KPtIn (F-43m)

The starting structure is that of PtIn2 (Fm-3m), with half of the In replaced by K in one ordered arrangement.

Structure relaxed by PBE in the program VASP. Relaxed separately: the machine-learned potential SevenNet-0.

Computing times, on virtual CPUs of a shared server
Method | k-points | One run
PBE (VASP) | 10×10×10 | not given
r2SCAN (GPAW) | 10×10×10 | 2.6 min on 2 CPUs
SevenNet-0 | n/a | under 1 s on 1 CPU
One run is the wall time to compute the 3-atom cell from scratch, at fixed geometry with those k-points, plus any analysis of its bands, orbitals and charges, which differs between methods.

A machine-learned potential finds that this structure, once disturbed, distorts and gains at least 230 meV per atom. The density of states is a broadened average over interpolated bands, and can be 20% or more from the value at the Fermi level itself. The Fermi velocity is from interpolated bands, which at times puts it 10 to 20% too low.

Property | PBE | SevenNet-0
Formation energy (eV/atom) | −0.017 | −0.147
Volume per atom (Å³) | 28.42 | 27.91
Bulk modulus (GPa) | n/a | 40
Density of states at E_F (states/eV per atom) | 0.47 | n/a
Mean Fermi velocity (10⁵ m/s) | 4.5 | n/a

It has no band gap in PBE.

At 0 K, SevenNet-0 finds no imaginary vibration in a supercell of 24 atoms.

The crystal is cubic (F-43m). Its primitive cell in fractional coordinates:
a, b, c = 4.94, 4.94, 4.94 Å; α, β, γ = 60°, 60°, 60°
K 0.75 0.75 0.75
In 0.25 0.25 0.25
Pt 0 0 0